Relaxed structures: Ca5Sn2Sb

In Ca5Sn2Sb, one Sn atom in 8 was replaced by Zn, In or Pb. All runs used one cell of 32 atoms, in which the atoms and the lattice relaxed.

Ca5Sn2Sb (Fmmm), relaxed in r2SCAN:
{"group": "Fmmm", "cell": {"a": 11.519, "b": 11.522, "c": 15.076}, "sites": [["Ca", "8e", 0.25, 0.25, 0], ["Ca", "16m", 0, 0.1699, 0.1449], ["Ca", "16n", 0.1699, 0, 0.3551], ["Sb", "8f", 0.25, 0.25, 0.25], ["Sn", "8g", 0.1265, 0, 0], ["Sn", "8h", 0, 0.1265, 0.5]]}

Ca5Sn2Sb (Fmmm), relaxed in PBEsol:
{"group": "Fmmm", "cell": {"a": 11.412, "b": 11.415, "c": 14.815}, "sites": [["Ca", "8e", 0.25, 0.25, 0], ["Ca", "16m", 0, 0.1691, 0.1459], ["Ca", "16n", 0.1691, 0, 0.3541], ["Sb", "8f", 0.25, 0.25, 0.25], ["Sn", "8g", 0.1272, 0, 0], ["Sn", "8h", 0, 0.1272, 0.5]]}

Ca5Sn2Sb (Fmmm), relaxed in HSE06:
{"group": "Fmmm", "cell": {"a": 11.528, "b": 11.532, "c": 15.177}, "sites": [["Ca", "8e", 0.25, 0.25, 0], ["Ca", "16m", 0, 0.1699, 0.1448], ["Ca", "16n", 0.17, 0, 0.3552], ["Sb", "8f", 0.25, 0.25, 0.25], ["Sn", "8g", 0.1264, 0, 0], ["Sn", "8h", 0, 0.1263, 0.5]]}

Ca5Sn2Sb (Fmmm), relaxed in HISS:
{"group": "Fmmm", "cell": {"a": 11.522, "b": 11.526, "c": 15.245}, "sites": [["Ca", "8e", 0.25, 0.25, 0], ["Ca", "16m", 0, 0.1704, 0.1442], ["Ca", "16n", 0.1704, 0, 0.3558], ["Sb", "8f", 0.25, 0.25, 0.25], ["Sn", "8g", 0.1258, 0, 0], ["Sn", "8h", 0, 0.1257, 0.5]]}

Zn substituting for Sn in Ca5Sn2Sb (Fmmm), 1 in 8, relaxed in r2SCAN:
{"group": "Cmm2", "cell": {"a": 11.528, "b": 14.923, "c": 11.548}, "sites": [["Ca", "4d", 0.2478, 0.5, 0.4988], ["Ca", "4d", 0.2481, 0.5, 0.0012], ["Ca", "4e", 0, 0.144, 0.4188], ["Ca", "4e", 0, 0.1469, 0.079], ["Ca", "4e", 0, 0.3572, 0.5795], ["Ca", "4e", 0, 0.3601, 0.9262], ["Ca", "8f", 0.1673, 0.3552, 0.2485], ["Ca", "8f", 0.1705, 0.1445, 0.7504], ["Sb", "4c", 0.25, 0.25, 0.499], ["Sb", "4c", 0.25, 0.25, 0.9972], ["Sn", "2a", 0, 0, 0.6235], ["Sn", "2a", 0, 0, 0.877], ["Sn", "2b", 0, 0.5, 0.3726], ["Sn", "4d", 0.1262, 0.5, 0.751], ["Sn", "4d", 0.1275, 0, 0.2488], ["Zn", "2b", 0, 0.5, 0.1322]]}

Zn substituting for Sn in Ca5Sn2Sb (Fmmm), 1 in 8, relaxed in PBEsol:
{"group": "Cmm2", "cell": {"a": 11.406, "b": 14.686, "c": 11.436}, "sites": [["Ca", "4d", 0.2471, 0.5, 0.0014], ["Ca", "4d", 0.2478, 0.5, 0.4989], ["Ca", "4e", 0, 0.1452, 0.4182], ["Ca", "4e", 0, 0.1473, 0.0798], ["Ca", "4e", 0, 0.3558, 0.5803], ["Ca", "4e", 0, 0.3585, 0.9245], ["Ca", "8f", 0.1667, 0.3537, 0.2487], ["Ca", "8f", 0.1695, 0.1456, 0.7504], ["Sb", "4c", 0.25, 0.25, 0.499], ["Sb", "4c", 0.25, 0.25, 0.9978], ["Sn", "2a", 0, 0, 0.6228], ["Sn", "2a", 0, 0, 0.878], ["Sn", "2b", 0, 0.5, 0.3724], ["Sn", "4d", 0.1271, 0.5, 0.7507], ["Sn", "4d", 0.1283, 0, 0.249], ["Zn", "2b", 0, 0.5, 0.1314]]}

Zn substituting for Sn in Ca5Sn2Sb (Fmmm), 1 in 8, relaxed in HSE06:
{"group": "Cmm2", "cell": {"a": 11.552, "b": 15.021, "c": 11.572}, "sites": [["Ca", "4d", 0.248, 0.5, 0.4989], ["Ca", "4d", 0.2491, 0.5, 0.0008], ["Ca", "4e", 0, 0.1441, 0.4184], ["Ca", "4e", 0, 0.1473, 0.0794], ["Ca", "4e", 0, 0.3575, 0.5791], ["Ca", "4e", 0, 0.36, 0.9257], ["Ca", "8f", 0.1673, 0.3548, 0.2492], ["Ca", "8f", 0.1709, 0.1442, 0.7503], ["Sb", "4c", 0.25, 0.25, 0.4998], ["Sb", "4c", 0.25, 0.25, 0.9958], ["Sn", "2a", 0, 0, 0.6236], ["Sn", "2a", 0, 0, 0.8768], ["Sn", "2b", 0, 0.5, 0.3734], ["Sn", "4d", 0.1258, 0.5, 0.7509], ["Sn", "4d", 0.1273, 0, 0.2488], ["Zn", "2b", 0, 0.5, 0.1329]]}

Zn substituting for Sn in Ca5Sn2Sb (Fmmm), 1 in 8, relaxed in HISS:
{"group": "Cmm2", "cell": {"a": 11.551, "b": 15.092, "c": 11.567}, "sites": [["Ca", "4d", 0.2481, 0.5, 0.4989], ["Ca", "4d", 0.2495, 0.5, 0.0007], ["Ca", "4e", 0, 0.1435, 0.4188], ["Ca", "4e", 0, 0.147, 0.0789], ["Ca", "4e", 0, 0.3583, 0.5786], ["Ca", "4e", 0, 0.361, 0.9267], ["Ca", "8f", 0.1677, 0.3554, 0.2491], ["Ca", "8f", 0.1716, 0.1435, 0.7503], ["Sb", "4c", 0.25, 0.25, 0.5], ["Sb", "4c", 0.25, 0.25, 0.9952], ["Sn", "2a", 0, 0, 0.6241], ["Sn", "2a", 0, 0, 0.8762], ["Sn", "2b", 0, 0.5, 0.373], ["Sn", "4d", 0.1252, 0.5, 0.7509], ["Sn", "4d", 0.1267, 0, 0.2488], ["Zn", "2b", 0, 0.5, 0.134]]}

In substituting for Sn in Ca5Sn2Sb (Fmmm), 1 in 8, relaxed in r2SCAN:
{"group": "Cmm2", "cell": {"a": 11.58, "b": 14.966, "c": 11.584}, "sites": [["Ca", "4d", 0.2485, 0.5, 0.4996], ["Ca", "4d", 0.2499, 0.5, 0.0004], ["Ca", "4e", 0, 0.1437, 0.4204], ["Ca", "4e", 0, 0.1457, 0.079], ["Ca", "4e", 0, 0.357, 0.5797], ["Ca", "4e", 0, 0.3576, 0.9226], ["Ca", "8f", 0.1696, 0.3564, 0.2494], ["Ca", "8f", 0.1711, 0.1441, 0.7503], ["In", "2b", 0, 0.5, 0.1258], ["Sb", "4c", 0.25, 0.25, 0.4998], ["Sb", "4c", 0.25, 0.25, 0.9974], ["Sn", "2a", 0, 0, 0.624], ["Sn", "2a", 0, 0, 0.8762], ["Sn", "2b", 0, 0.5, 0.3783], ["Sn", "4d", 0.1261, 0.5, 0.7504], ["Sn", "4d", 0.1261, 0, 0.2493]]}

In substituting for Sn in Ca5Sn2Sb (Fmmm), 1 in 8, relaxed in PBEsol:
{"group": "Cmm2", "cell": {"a": 11.464, "b": 14.706, "c": 11.47}, "sites": [["Ca", "4d", 0.2488, 0.5, 0.4996], ["Ca", "4d", 0.2497, 0.5, 0.0003], ["Ca", "4e", 0, 0.1449, 0.4193], ["Ca", "4e", 0, 0.1467, 0.08], ["Ca", "4e", 0, 0.3556, 0.5806], ["Ca", "4e", 0, 0.3561, 0.9211], ["Ca", "8f", 0.169, 0.3549, 0.2498], ["Ca", "8f", 0.1701, 0.1453, 0.7503], ["In", "2b", 0, 0.5, 0.1251], ["Sb", "4c", 0.25, 0.25, 0.4998], ["Sb", "4c", 0.25, 0.25, 0.9979], ["Sn", "2a", 0, 0, 0.6232], ["Sn", "2a", 0, 0, 0.8771], ["Sn", "2b", 0, 0.5, 0.3787], ["Sn", "4d", 0.1269, 0.5, 0.7502], ["Sn", "4d", 0.1271, 0, 0.2491]]}

In substituting for Sn in Ca5Sn2Sb (Fmmm), 1 in 8, relaxed in HSE06:
{"group": "Cmm2", "cell": {"a": 11.598, "b": 15.056, "c": 11.6}, "sites": [["Ca", "4d", 0.2485, 0.5, 0.4996], ["Ca", "4d", 0.2499, 0.5, 0.0005], ["Ca", "4e", 0, 0.1435, 0.4207], ["Ca", "4e", 0, 0.1455, 0.0788], ["Ca", "4e", 0, 0.3574, 0.5793], ["Ca", "4e", 0, 0.358, 0.9232], ["Ca", "8f", 0.1698, 0.3568, 0.2492], ["Ca", "8f", 0.1715, 0.1438, 0.7504], ["In", "2b", 0, 0.5, 0.1261], ["Sb", "4c", 0.25, 0.25, 0.4999], ["Sb", "4c", 0.25, 0.25, 0.9969], ["Sn", "2a", 0, 0, 0.6242], ["Sn", "2a", 0, 0, 0.876], ["Sn", "2b", 0, 0.5, 0.3785], ["Sn", "4d", 0.1257, 0, 0.2493], ["Sn", "4d", 0.1259, 0.5, 0.7503]]}

In substituting for Sn in Ca5Sn2Sb (Fmmm), 1 in 8, relaxed in HISS:
{"group": "Cmm2", "cell": {"a": 11.59, "b": 15.141, "c": 11.593}, "sites": [["Ca", "4d", 0.2485, 0.5, 0.4996], ["Ca", "4d", 0.2499, 0.5, 0.0005], ["Ca", "4e", 0, 0.1429, 0.4212], ["Ca", "4e", 0, 0.1448, 0.0783], ["Ca", "4e", 0, 0.3582, 0.5788], ["Ca", "4e", 0, 0.3588, 0.924], ["Ca", "8f", 0.1701, 0.3575, 0.249], ["Ca", "8f", 0.1722, 0.1431, 0.7504], ["In", "2b", 0, 0.5, 0.1268], ["Sb", "4c", 0.25, 0.25, 0.5], ["Sb", "4c", 0.25, 0.25, 0.9966], ["Sn", "2a", 0, 0, 0.6248], ["Sn", "2a", 0, 0, 0.8754], ["Sn", "2b", 0, 0.5, 0.378], ["Sn", "4d", 0.1251, 0, 0.2494], ["Sn", "4d", 0.1252, 0.5, 0.7504]]}

Pb substituting for Sn in Ca5Sn2Sb (Fmmm), 1 in 8, relaxed in r2SCAN:
{"group": "Cmm2", "cell": {"a": 11.532, "b": 15.077, "c": 11.536}, "sites": [["Ca", "4d", 0.2489, 0, 0.9996], ["Ca", "4d", 0.2499, 0.5, 0.5003], ["Ca", "4e", 0, 0.1449, 0.4201], ["Ca", "4e", 0, 0.145, 0.0805], ["Ca", "4e", 0, 0.3537, 0.9179], ["Ca", "4e", 0, 0.355, 0.5806], ["Ca", "8f", 0.1698, 0.145, 0.7499], ["Ca", "8f", 0.17, 0.3552, 0.2507], ["Pb", "2b", 0, 0.5, 0.1203], ["Sb", "4c", 0.25, 0.25, 0.0002], ["Sb", "4c", 0.25, 0.25, 0.5], ["Sn", "2a", 0, 0, 0.6236], ["Sn", "2a", 0, 0, 0.8763], ["Sn", "2b", 0, 0.5, 0.3783], ["Sn", "4d", 0.1264, 0, 0.2501], ["Sn", "4d", 0.1265, 0.5, 0.7504]]}

Pb substituting for Sn in Ca5Sn2Sb (Fmmm), 1 in 8, relaxed in PBEsol:
{"group": "Cmm2", "cell": {"a": 11.426, "b": 14.816, "c": 11.429}, "sites": [["Ca", "4d", 0.2488, 0, 0.9995], ["Ca", "4d", 0.25, 0.5, 0.5003], ["Ca", "4e", 0, 0.1458, 0.4193], ["Ca", "4e", 0, 0.146, 0.0813], ["Ca", "4e", 0, 0.3526, 0.9169], ["Ca", "4e", 0, 0.354, 0.5813], ["Ca", "8f", 0.1691, 0.1459, 0.7498], ["Ca", "8f", 0.1693, 0.3541, 0.2509], ["Pb", "2b", 0, 0.5, 0.1197], ["Sb", "4c", 0.25, 0.25, 0.0002], ["Sb", "4c", 0.25, 0.25, 0.5001], ["Sn", "2a", 0, 0, 0.6229], ["Sn", "2a", 0, 0, 0.877], ["Sn", "2b", 0, 0.5, 0.3791], ["Sn", "4d", 0.1272, 0, 0.2501], ["Sn", "4d", 0.1272, 0.5, 0.7503]]}

Pb substituting for Sn in Ca5Sn2Sb (Fmmm), 1 in 8, relaxed in HSE06:
{"group": "Cmm2", "cell": {"a": 11.543, "b": 15.176, "c": 11.545}, "sites": [["Ca", "4d", 0.249, 0, 0.9996], ["Ca", "4d", 0.2499, 0.5, 0.5003], ["Ca", "4e", 0, 0.1447, 0.4203], ["Ca", "4e", 0, 0.1448, 0.0803], ["Ca", "4e", 0, 0.3538, 0.9178], ["Ca", "4e", 0, 0.3551, 0.5804], ["Ca", "8f", 0.1699, 0.1449, 0.7499], ["Ca", "8f", 0.1702, 0.3553, 0.2508], ["Pb", "2b", 0, 0.5, 0.1205], ["Sb", "4c", 0.25, 0.25, 0.0004], ["Sb", "4c", 0.25, 0.25, 0.4999], ["Sn", "2a", 0, 0, 0.6237], ["Sn", "2a", 0, 0, 0.8762], ["Sn", "2b", 0, 0.5, 0.3782], ["Sn", "4d", 0.1263, 0, 0.2501], ["Sn", "4d", 0.1264, 0.5, 0.7504]]}

Pb substituting for Sn in Ca5Sn2Sb (Fmmm), 1 in 8, relaxed in HISS:
{"group": "Cmm2", "cell": {"a": 11.536, "b": 15.243, "c": 11.54}, "sites": [["Ca", "4d", 0.2491, 0, 0.9996], ["Ca", "4d", 0.2499, 0.5, 0.5003], ["Ca", "4e", 0, 0.1441, 0.4208], ["Ca", "4e", 0, 0.1442, 0.0798], ["Ca", "4e", 0, 0.3544, 0.9184], ["Ca", "4e", 0, 0.3557, 0.58], ["Ca", "8f", 0.1703, 0.1443, 0.7499], ["Ca", "8f", 0.1707, 0.3559, 0.2507], ["Pb", "2b", 0, 0.5, 0.1211], ["Sb", "4c", 0.25, 0.25, 0.0004], ["Sb", "4c", 0.25, 0.25, 0.4998], ["Sn", "2a", 0, 0, 0.6243], ["Sn", "2a", 0, 0, 0.8756], ["Sn", "2b", 0, 0.5, 0.3776], ["Sn", "4d", 0.1257, 0, 0.2501], ["Sn", "4d", 0.1258, 0.5, 0.7503]]}
